Crystal record: Sr4CoWO8 (Cmmm)

The starting structure is that of Sr4FeMoO8 (Cmmm), with Fe replaced by Co, and Mo replaced by W.

VASP relaxed the atoms and the lattice in PBE+U, with PBE PAW potentials (O, Co, Sr_sv, W_sv), a 520 eV cutoff, Gaussian smearing of 0.05 eV, U = 3.32 eV on Co d, U = 6.2 eV on W d and 5×5×4 k-points along the computed cell's own vectors. r2SCAN was run once at that geometry, with no U, from the same starting spins. The spins are collinear and spin–orbit coupling is left out, so no moment has an orbital part. An atom's moment is the part within a sphere round it, so the atoms' moments needn't add up to the cell's. In a test, such moments on V to Ni lay typically 0.2 to 0.4 μB from measured ordered moments. In a test, a search of spin orders like the one below ended with antiparallel spins for three in four known antiferromagnets, and with parallel ones for seven in eight ferromagnets.

Computing times, on virtual CPUs of a shared server
Method | k-points | Work | Runs | Total CPU time
PBE+U (VASP) | 5×5×4 | 1 cell of 14 atoms, relaxed | 6 | 5.1 h
r2SCAN (VASP) | 5×5×4 | 1 cell of 14 atoms, fixed geometry | 1 | 37 min
A total includes any relaxation, mostly from another method's geometry, and further runs for band edges, spin states, other properties or references, whose cells and meshes can differ.

The PBE+U formation energy is against the pure elements, each relaxed by the same method but with no U on Co or W. It includes the fitted corrections of Wang et al. (2021) that the Materials Project uses: −0.687 eV for each O, −1.638 eV for each Co and −4.438 eV for each W. In a test on known compounds, such values lay typically 0.05 eV per atom from measured enthalpies, and over 0.18 in one case of ten. It doesn't show whether the crystal is stable against other compounds.

The crystal is orthorhombic, Cmmm (No. 65), with a = 5.658 Å, b = 12.749 Å, c = 5.655 Å. These and the sites are of the conventional cell, and the computed one has 14 atoms.

Element | Site | Position | Spin moment in PBE+U (μB) | Spin moment in r2SCAN (μB)
O | 4i | 0, 0.1652, 0 | 0.06 | 0.08
O | 4j | 0, 0.3427, 1/2 | 0.00 | 0.00
O | 8o | 0.2584, 0, 0.2620 | 0.03 | 0.04
Co | 2a | 0, 0, 0 | 2.71 | 2.69
Sr | 4i | 0, 0.3516, 0 | 0.00 | 0.00
Sr | 4j | 0, 0.1439, 1/2 | 0.00 | 0.00
W | 2c | 0, 1/2, 1/2 | 0.03 | −0.01

Property | Method and value
Net spin moment of the 14-atom cell | PBE+U gives 3.00 μB, r2SCAN gives 3.00 μB
Formation energy | PBE+U gives −2.739 eV/atom
Volume | PBE+U gives 14.57 Å³ per atom

In PBE+U the state given has parallel spins, and a gap at the computed k-points. Its spins started with sizes of 4 μB on Co and 0.6 μB on W. The crystal was first relaxed from a start with parallel spins, and two other patterns of signs were then tried at that geometry. The first state is the one given. The nearest other had antiparallel spins that cancel, and lay within 1 meV per atom of Co of it, above or below. So small a difference leaves the true order open. The relaxation kept the symmetry of the atoms and their starting spins. Any distortions of under 0.02 Å were then averaged out.